TiNiAl6 (C2/m)

The starting structure is that of TiAl3 (I4/mmm), with half of the Ti replaced by Ni in one ordered arrangement.

How was it computed?
Structure relaxed by PBEsol in the program GPAW. Relaxed separately: the machine-learned potential PET-OMat-S.

Computing times, on virtual CPUs of a shared Intel Xeon server
Method | k-points | One run
PBEsol (GPAW) | 12×12×6 | 4.5 min on 8 CPUs
r2SCAN (VASP) | 12×12×6 | not given
PET-OMat-S | n/a | under 1 s on 1 CPU
One run is the wall time to compute the 8-atom cell from scratch, at fixed geometry with those k-points, plus any analysis of its bands, orbitals and charges, which differs between methods.

The properties listed below are for a state with no moment on Ni. The density of states is a broadened average over interpolated bands, and can be 20% or more from the value at the Fermi level itself.

What does the calculation predict?
Property | PBEsol | PET-OMat-S
Formation energy (eV/atom) | −0.272 | −0.283
Volume per atom (Å³) | 14.84 | 15.04
Bulk modulus (GPa) | n/a | 104
Density of states at E_F (states/eV per atom) | 0.42 | n/a
Shear modulus (GPa) | n/a | 49
Debye temperature from elasticity (K) | n/a | 491
Highest phonon at Γ (cm⁻¹) | n/a | 352

It has no band gap in PBEsol, and the states at the Fermi level are mainly Ti d and Ni d. The force field MEAM has no result, as it relaxes the parent to another structure.

What is known of its stability?
At 0 K, PBEsol in the program VASP finds no imaginary vibration at the zone centre, though PET-OMat-S finds it unstable, with imaginary vibration in a supercell of 64 atoms (down to 52i cm⁻¹).

Where are the atoms?
data_TiNiAl6
_symmetry_space_group_name_H-M 'C2/m'
_symmetry_Int_Tables_number 12
_cell_length_a 9.04
_cell_length_b 3.905
_cell_length_c 7.287
_cell_angle_alpha 90
_cell_angle_beta 112.65
_cell_angle_gamma 90
loop_
_atom_site_label
_atom_site_fract_x
_atom_site_fract_y
_atom_site_fract_z
Al1 0.5027 0 0.2278
Al2 0.2548 0 0.3768
Al3 0.7665 0 0.1258
Ti1 0 0 0.5
Ni1 0 0 0